Relaxed structures: Tl3AsSe3

A uniaxial stress strained Tl3AsSe3 along [1-100]. Positive strain is tensile. The atoms and the rest of the lattice relaxed, so that the only stress is the imposed one.

Tl3AsSe3 (R3m), relaxed in TPSS (VASP):
{"group": "R3m", "cell": {"a": 10.054, "c": 7.085}, "sites": [["As", "3a", 0, 0, 0.3096], ["Se", "9b", 0.0826, 0.5413, 0.8268], ["Tl", "9b", 0.0715, 0.5358, 0.3737]]}

Tl3AsSe3 (R3m), relaxed in rev-vdW-DF2 (CP2K):
{"group": "R3m", "cell": {"a": 10.036, "c": 7.195}, "sites": [["As", "3a", 0, 0, 0.3057], ["Se", "9b", 0.0799, 0.5399, 0.822], ["Tl", "9b", 0.0754, 0.5377, 0.3797]]}

Tl3AsSe3 (R3m), +0.75% uniaxial strain along [1-100], relaxed in PBEsol (VASP):
{"group": "Cm", "cell": {"a": 7.373, "b": 9.78, "c": 6.152, "beta": 118.23}, "sites": [["As", "2a", 0.1911, 0.5, 0.6919], ["Se", "2a", 0.2192, 0.5, 0.0994], ["Se", "4b", 0.4064, 0.3084, 0.7158], ["Tl", "2a", 0.1605, 0, 0.5491], ["Tl", "4b", 0.3526, 0.1929, 0.1585]]}

Tl3AsSe3 (R3m), +0.75% uniaxial strain along [1-100], relaxed in TPSS (VASP):
{"group": "Cm", "cell": {"a": 7.517, "b": 10.035, "c": 6.3, "beta": 119.27}, "sites": [["As", "2a", 0.1894, 0.5, 0.6909], ["Se", "2a", 0.2226, 0.5, 0.094], ["Se", "4b", 0.3983, 0.3111, 0.7102], ["Tl", "2a", 0.1657, 0, 0.5637], ["Tl", "4b", 0.3574, 0.196, 0.16]]}

Tl3AsSe3 (R3m), +0.75% uniaxial strain along [1-100], relaxed in rev-vdW-DF2 (CP2K):
{"group": "Cm", "cell": {"a": 7.55, "b": 10.021, "c": 6.306, "beta": 118.45}, "sites": [["As", "2a", 0.1934, 0.5, 0.6942], ["Se", "2a", 0.222, 0.5, 0.0988], ["Se", "4b", 0.4053, 0.3094, 0.7158], ["Tl", "2a", 0.1603, 0, 0.5504], ["Tl", "4b", 0.3513, 0.1935, 0.157]]}

Tl3AsSe3 (R3m), +1.5% uniaxial strain along [1-100], relaxed in PBEsol (VASP):
{"group": "Cm", "cell": {"a": 7.396, "b": 9.801, "c": 6.166, "beta": 119.25}, "sites": [["As", "2a", 0.1873, 0.5, 0.6918], ["Se", "2a", 0.2489, 0.5, 0.1144], ["Se", "4b", 0.3899, 0.3059, 0.6956], ["Tl", "2a", 0.1765, 0, 0.5847], ["Tl", "4b", 0.3482, 0.1927, 0.1534]]}

Tl3AsSe3 (R3m), +1.5% uniaxial strain along [1-100], relaxed in TPSS (VASP):
{"group": "Cm", "cell": {"a": 7.554, "b": 10.024, "c": 6.326, "beta": 119.9}, "sites": [["As", "2a", 0.1881, 0.5, 0.6911], ["Se", "2a", 0.2379, 0.5, 0.1011], ["Se", "4b", 0.3906, 0.3097, 0.701], ["Tl", "2a", 0.1727, 0, 0.5799], ["Tl", "4b", 0.3545, 0.1956, 0.1574]]}

Tl3AsSe3 (R3m), +1.5% uniaxial strain along [1-100], relaxed in rev-vdW-DF2 (CP2K):
{"group": "Cm", "cell": {"a": 7.576, "b": 10.015, "c": 6.339, "beta": 119.04}, "sites": [["As", "2a", 0.1921, 0.5, 0.6943], ["Se", "2a", 0.2302, 0.5, 0.102], ["Se", "4b", 0.4008, 0.3087, 0.711], ["Tl", "2a", 0.1647, 0, 0.5603], ["Tl", "4b", 0.3502, 0.1936, 0.1552]]}

Tl3AsSe3 (R3m), +2.25% uniaxial strain along [1-100], relaxed in PBEsol (VASP):
{"group": "Cm", "cell": {"a": 7.417, "b": 9.809, "c": 6.197, "beta": 119.92}, "sites": [["As", "2a", 0.1857, 0.5, 0.6906], ["Se", "2a", 0.2522, 0.5, 0.114], ["Se", "4b", 0.3864, 0.3058, 0.6923], ["Tl", "2a", 0.1783, 0, 0.5924], ["Tl", "4b", 0.35, 0.1935, 0.1537]]}

Tl3AsSe3 (R3m), +2.25% uniaxial strain along [1-100], relaxed in TPSS (VASP):
{"group": "Cm", "cell": {"a": 7.583, "b": 10.021, "c": 6.359, "beta": 120.49}, "sites": [["As", "2a", 0.187, 0.5, 0.6904], ["Se", "2a", 0.2419, 0.5, 0.1015], ["Se", "4b", 0.3873, 0.3093, 0.698], ["Tl", "2a", 0.1744, 0, 0.587], ["Tl", "4b", 0.3555, 0.1959, 0.157]]}

Tl3AsSe3 (R3m), +2.25% uniaxial strain along [1-100], relaxed in rev-vdW-DF2 (CP2K):
{"group": "Cm", "cell": {"a": 7.601, "b": 10.013, "c": 6.371, "beta": 119.65}, "sites": [["As", "2a", 0.191, 0.5, 0.6937], ["Se", "2a", 0.2347, 0.5, 0.1026], ["Se", "4b", 0.3975, 0.3082, 0.708], ["Tl", "2a", 0.1668, 0, 0.5675], ["Tl", "4b", 0.3507, 0.1938, 0.1546]]}

Tl3AsSe3 (R3m), +2.25% uniaxial strain along [1-100], other dimensions held, relaxed in PBEsol (VASP):
{"group": "Cm", "cell": {"a": 7.448, "b": 9.785, "c": 6.237, "beta": 118.71}, "sites": [["As", "2a", 0.1914, 0.5, 0.6971], ["Se", "2a", 0.2451, 0.5, 0.1122], ["Se", "4b", 0.395, 0.3065, 0.7031], ["Tl", "2a", 0.1706, 0, 0.5744], ["Tl", "4b", 0.3459, 0.1926, 0.1495]]}

Tl3AsSe3 (R3m), +2.25% uniaxial strain along [1-100], other dimensions held, relaxed in TPSS (VASP):
{"group": "Cm", "cell": {"a": 7.586, "b": 10.055, "c": 6.388, "beta": 119.79}, "sites": [["As", "2a", 0.1898, 0.5, 0.6935], ["Se", "2a", 0.2346, 0.5, 0.0976], ["Se", "4b", 0.3928, 0.3105, 0.7051], ["Tl", "2a", 0.1689, 0, 0.5761], ["Tl", "4b", 0.3551, 0.1967, 0.1558]]}

Tl3AsSe3 (R3m), +2.25% uniaxial strain along [1-100], other dimensions held, relaxed in rev-vdW-DF2 (CP2K):
{"group": "Cm", "cell": {"a": 7.624, "b": 10.037, "c": 6.392, "beta": 118.97}, "sites": [["As", "2a", 0.1942, 0.5, 0.6968], ["Se", "2a", 0.2313, 0.5, 0.101], ["Se", "4b", 0.4013, 0.3088, 0.7125], ["Tl", "2a", 0.1625, 0, 0.5599], ["Tl", "4b", 0.3492, 0.1941, 0.1532]]}
